Relaxed structures: MgZn4SeTe4

Films of MgZn4SeTe4 with (100) faces were cut to different thicknesses. Each has the bulk's composition, and bare surfaces. Indices refer to the conventional cell of the ordered crystal (Imm2). On the tetragonal axes of the simpler crystal in which Mg and Zn aren't told apart, (100) is of the type {100}. The in-plane lattice was held at the bulk's, and all atoms relaxed.

The (100) surface of MgZn4SeTe4 (Imm2), 4.4 Å film, relaxed in PBE (VASP):
20
Lattice="30.8027 0 0 0 4.3561 0 0 0 15.1769" pbc="T T F"
Te 26.13 0 5.893
Te 7.564 0 6.234
Te 13.43 0 6.229
Te 1.194 0 6.404
Se 19.81 0 6.729
Zn 6.403 2.178 7.118
Mg 24.98 2.178 7.074
Zn 0.115 2.178 7.397
Zn 12.469 2.178 7.371
Zn 18.815 2.178 7.428
Zn 3.414 0 7.749
Zn 15.516 0 7.78
Zn 27.87 0 7.806
Mg 9.579 0 8.103
Zn 21.805 0 8.059
Se 4.409 2.178 8.448
Te 16.595 2.178 8.773
Te 22.966 2.178 8.943
Te 28.832 2.178 8.947
Te 10.729 2.178 9.284

The (100) surface of MgZn4SeTe4 (Imm2), 6.5 Å film, relaxed in PBE (VASP):
30
Lattice="30.8027 0 0 0 4.3561 0 0 0 17.3538" pbc="T T F"
Te 1.677 0 6.314
Te 7.359 0 6.26
Te 13.913 0 6.326
Te 26.355 0 6.279
Se 19.935 0 6.499
Mg 24.854 2.178 6.858
Zn 0.392 2.178 6.975
Zn 6.138 2.178 7.025
Zn 12.626 2.178 6.981
Zn 18.843 2.178 6.99
Zn 2.934 0 8.677
Mg 8.815 0 8.677
Zn 15.203 0 8.677
Zn 21.14 0 8.677
Zn 27.565 0 8.677
Se 4.332 2.178 8.677
Te 10.614 2.178 8.677
Te 16.812 2.178 8.677
Te 22.747 2.178 8.677
Te 29.188 2.178 8.677
Zn 6.138 2.178 10.328
Zn 0.392 2.178 10.379
Zn 12.626 2.178 10.373
Zn 18.843 2.178 10.364
Mg 24.854 2.178 10.496
Se 19.935 0 10.854
Te 1.677 0 11.04
Te 13.913 0 11.027
Te 7.359 0 11.094
Te 26.355 0 11.075

The (100) surface of MgZn4SeTe4 (Imm2), 8.7 Å film, relaxed in PBE (VASP):
40
Lattice="30.8027 0 0 0 4.3561 0 0 0 19.5308" pbc="T T F"
Te 26.494 0 6.142
Te 13.755 0 6.203
Se 19.946 0 6.279
Te 7.211 0 6.384
Te 1.802 0 6.489
Zn 18.894 2.178 6.85
Mg 25.067 2.178 6.937
Zn 12.577 2.178 7.053
Zn 0.54 2.178 7.209
Zn 6.12 2.178 7.344
Zn 15.279 0 8.37
Zn 21.234 0 8.374
Zn 27.732 0 8.467
Te 16.853 2.178 8.501
Te 22.807 2.178 8.532
Mg 8.92 0 8.583
Zn 3.041 0 8.829
Te 29.281 2.178 8.822
Te 10.677 2.178 8.853
Se 4.396 2.178 9.066
Se 19.797 0 10.465
Te 13.88 0 10.708
Te 26.078 0 10.678
Zn 18.442 2.178 10.702
Mg 24.321 2.178 10.948
Te 1.452 0 11.029
Te 7.406 0 10.999
Zn 12.33 2.178 11.064
Zn 5.832 2.178 11.157
Zn 30.68 2.178 11.16
Zn 21.521 0 12.186
Zn 15.941 0 12.322
Zn 27.979 0 12.477
Mg 9.666 0 12.594
Zn 3.493 0 12.681
Te 17.203 2.178 13.042
Te 22.612 2.178 13.147
Se 4.545 2.178 13.252
Te 29.157 2.178 13.328
Te 11.093 2.178 13.388
